Relaxed structures: GaAlSe3

In GaAlSe3, a fraction x of the Ga atoms was replaced by In. Every composition used one cell of 10 atoms with 2 of these sites, and the atoms and the lattice relaxed.

GaAlSe3 (Cc), relaxed in PBEsol (VASP):
{"group": "Cc", "cell": {"a": 6.647, "b": 11.674, "c": 6.623, "beta": 108.37}, "sites": [["Al", "4a", 0.0003, 0.4142, 0.0012], ["Ga", "4a", 0.031, 0.2481, 0.5061], ["Se", "4a", 0.1318, 0.0833, 0.3586], ["Se", "4a", 0.1407, 0.2389, 0.8955], ["Se", "4a", 0.1664, 0.4227, 0.3861]]}

GaAlSe3 (Cc), relaxed in RPBE+D3 (GPAW):
{"group": "Cc", "cell": {"a": 6.727, "b": 11.791, "c": 6.684, "beta": 108.0}, "sites": [["Al", "4a", 0.4998, 0.0846, 0.5006], ["Ga", "4a", 0.0312, 0.2459, 0.506], ["Se", "4a", 0.1353, 0.0806, 0.3609], ["Se", "4a", 0.1411, 0.2411, 0.8966], ["Se", "4a", 0.1628, 0.4221, 0.3835]]}

InGaAl2Se6 (P1), relaxed in RPBE+D3 (GPAW):
10
Lattice="3.3819 -5.99 0.0578 3.4162 6.0096 0.0775 -2.0388 0.0044 6.4144" pbc="T T T"
Se 2.218 -3.051 0.586
Se 2.092 0.977 0.846
Se 5.54 -0.991 0.99
In 2.175 -3.066 3.227
Al 2.404 1.014 3.296
Se 0.98 -0.826 4.04
Se 1.324 3.111 3.957
Se 4.527 0.835 4.233
Ga 1.179 3.07 6.434
Al 1.346 -0.953 6.461

InAlSe3 (Cc), relaxed in RPBE+D3 (GPAW):
{"group": "Cc", "cell": {"a": 6.874, "b": 12.168, "c": 6.796, "beta": 105.21}, "sites": [["Al", "4a", 0.4992, 0.08, 0.4991], ["In", "4a", 0.0299, 0.2435, 0.5078], ["Se", "4a", 0.1291, 0.2445, 0.9111], ["Se", "4a", 0.1498, 0.0712, 0.3613], ["Se", "4a", 0.1623, 0.4278, 0.3683]]}
